Relaxed structures: MgZn3O4

In MgZn3O4, one Zn atom in 12 (site 2 of 2) was replaced by Al or Fe. All runs used one cell of 32 atoms, in which the atoms and the lattice relaxed.

Fe substituting for Zn (site 2 of 2) in MgZn3O4 (I-42m), 1 in 12, spin-polarized, relaxed in PBE (VASP):
{"group": "I-4", "cell": {"a": 6.553, "c": 18.415}, "sites": [["Fe", "2d", 0, 0.5, 0.75], ["Mg", "8g", 0.2496, 0.7504, 0.625], ["O", "8g", 0.0017, 0.2491, 0.4366], ["O", "8g", 0.0022, 0.7493, 0.1866], ["O", "8g", 0.0024, 0.7492, 0.6886], ["O", "8g", 0.0026, 0.2508, 0.9369], ["Zn", "2a", 0, 0, 0], ["Zn", "2b", 0, 0, 0.5], ["Zn", "2c", 0, 0.5, 0.25], ["Zn", "4e", 0, 0, 0.2487], ["Zn", "4f", 0, 0.5, 0.0005], ["Zn", "8g", 0.2495, 0.7502, 0.8752]]}
